Crystal record: TiIrNiAl (P4mm)

This crystal was modelled from TiRuNiAl (P4mm; itself made from RuAl by substitution) by replacing Ru by Ir.

Method
We optimised the atoms and lattice with plane-wave PBEsol in our DFT code, keeping the symmetry. We then ran r2SCAN (VASP) on the result.

Computing times, on virtual CPUs of a shared Intel Xeon (Granite Rapids) server
Method | k-points | One run
PBEsol (our DFT code) | 13×13×7 | 34 s on 1 CPU
r2SCAN (VASP) | 13×13×7 | not given
One run is the wall time to compute the 4-atom cell from scratch, at fixed geometry with those k-points, plus any analysis of its bands, orbitals and charges, which differs between methods.

The properties listed below are for a state with no moment on Ni. The plasma energy is the unscreened one, from the bands' slopes on the Fermi surface, which was sampled on a fine grid of its own, and not on the k-mesh. It is not the plasmon's energy, which is shifted by transitions between bands. Among metals that have been measured, Drude fits to optical data mostly come within 10% of such values for simple and noble metals. They are up to about 40% lower for transition metals and their compounds, and lower still for strongly correlated ones. The mean over directions is a root mean square. Spin-orbit coupling can matter with Ir: in tests on metals with 5d elements, it lowered the plasma energy by 5% typically and 17% at most. The product ρλ of resistivity and mean free path follows from the Fermi surface alone, which was sampled on a fine grid of its own, and not on the k-mesh. It assumes one mean free path λ for all electrons, and gives neither ρ nor λ by itself. The smaller it is, the less resistivity a thin film's or wire's surfaces add. As a guide to real films it is rough: among metals that have been measured, fits to resistivity against thickness match it for some, and are larger for most, at times tenfold. The mean over directions is a harmonic one. Spin-orbit coupling can matter with Ir: in tests on W and Pt, it raised ρλ by 10 to 25%.

Structure
data_TiIrNiAl
_symmetry_space_group_name_H-M 'P4mm'
_symmetry_Int_Tables_number 99
_cell_length_a 2.884
_cell_length_b 2.884
_cell_length_c 6.387
_cell_angle_alpha 90
_cell_angle_beta 90
_cell_angle_gamma 90
loop_
_atom_site_label
_atom_site_fract_x
_atom_site_fract_y
_atom_site_fract_z
Al1 0 0 0.5122
Ti1 0 0 0.9928
Ni1 0.5 0.5 0.7358
Ir1 0.5 0.5 0.2592

Properties
Formation energy (eV/atom): PBEsol gives −0.720
Volume per atom (Å³): PBEsol gives 13.28
Drude plasma energy (mean over directions), in eV: PBEsol gives 4.80, r2SCAN gives 4.84
Resistivity times mean free path, ρλ (mean over directions), in 10⁻¹⁶ Ω m²: PBEsol gives 8.8, r2SCAN gives 9.4

It has no band gap in PBEsol, and the states at the Fermi level are mainly Ti d and Ni d. The machine-learned potential MACE-MPA-0 has no result, as it relaxes the crystal to another structure.